Relaxed structures: FeBO3

One point defect at a time was put into FeBO3: B-on-Fe antisite; O interstitial. The perfect cell has 40 atoms. Its lattice was held, and the atoms relaxed.

A neutral B-on-Fe antisite in FeBO3 (R-3c), 40-atom cell, spin-polarized, relaxed in r2SCAN:
40
Lattice="0 5.3393 4.8287 -4.624 -2.6697 4.8287 4.624 -2.6697 4.8287" pbc="T T T"
O 0.687 -1.182 3.617
O -1.389 -0.018 3.645
B -0.01 0.006 3.602
O 0.688 1.197 3.565
Fe 0.012 -2.671 4.835
Fe 2.274 1.319 4.836
O -3.111 -2.42 5.712
O 1.594 -2.521 6.025
B -2.369 -1.251 5.986
B 2.282 -1.318 6.047
O 1.548 -0.141 6.028
O -0.689 1.422 6.012
B -0.011 2.634 6.031
O 1.371 2.639 6.019
O -1.018 -1.362 6.078
O 3.621 -1.284 6.133
O -3.04 -0.073 6.086
O -0.679 3.802 6.069
Fe -2.176 4.053 7.092
Fe 4.506 -0.039 7.19
Fe -0.032 -0.033 7.253
Fe 2.313 3.874 7.31
O -1.688 0.146 8.445
O -1.527 2.54 8.407
O 2.922 2.482 8.367
B -0.041 -2.767 8.541
O -1.402 -2.745 8.478
O 0.673 -1.605 8.464
O 2.981 0.121 8.478
O 0.886 1.259 8.491
B 2.274 1.309 8.453
B -2.248 1.38 8.48
O 0.656 -4.01 8.565
O -3.63 1.597 8.641
B -3.723 2.844 9.296
Fe 2.305 -1.321 9.664
O -0.704 -1.179 10.849
B -0.016 0.015 10.879
O 1.36 0.01 10.894
O -0.711 1.208 10.884

A neutral O interstitial in FeBO3 (R-3c), 40-atom cell, spin-polarized, relaxed in r2SCAN:
41
Lattice="0 5.3393 4.8287 -4.624 -2.6697 4.8287 4.624 -2.6697 4.8287" pbc="T T T"
Fe -0.023 2.634 2.451
O 0.64 -1.223 3.581
O -1.416 0.003 3.624
B -0.032 -0.024 3.615
O 0.664 1.162 3.646
Fe -0.01 5.305 4.828
Fe -2.242 1.323 4.947
O 1.666 -2.569 5.868
B 2.318 -1.353 5.944
O -0.969 -1.341 5.916
O 1.622 -0.158 5.947
O -3.021 -2.563 6.036
B -2.333 -1.372 6.036
O 3.691 -1.336 6.018
O -0.673 1.505 6.036
B 0.02 2.704 6.036
O 1.382 2.662 6.026
O -0.697 3.863 6.047
O -2.989 -0.174 6.155
Fe -0.045 0.055 7.124
Fe 2.287 3.979 7.244
Fe 2.289 -3.999 7.252
O 0.704 -1.677 7.724
O -1.437 -2.723 8.425
O -1.601 0.11 8.448
O 0.908 1.271 8.411
O -1.638 2.491 8.426
O 0.672 -3.941 8.475
B -0.052 -2.76 8.45
O 2.958 0.087 8.489
O -3.691 1.277 8.491
B -2.317 1.295 8.457
B 2.287 1.291 8.45
O 2.975 2.483 8.45
O 0.508 -1.564 9.176
Fe -2.296 -1.352 9.649
Fe -0.02 2.632 9.621
O -0.691 1.194 10.882
O -0.746 -1.176 11.032
B -0.019 -0.004 10.957
O 1.364 -0.008 10.952
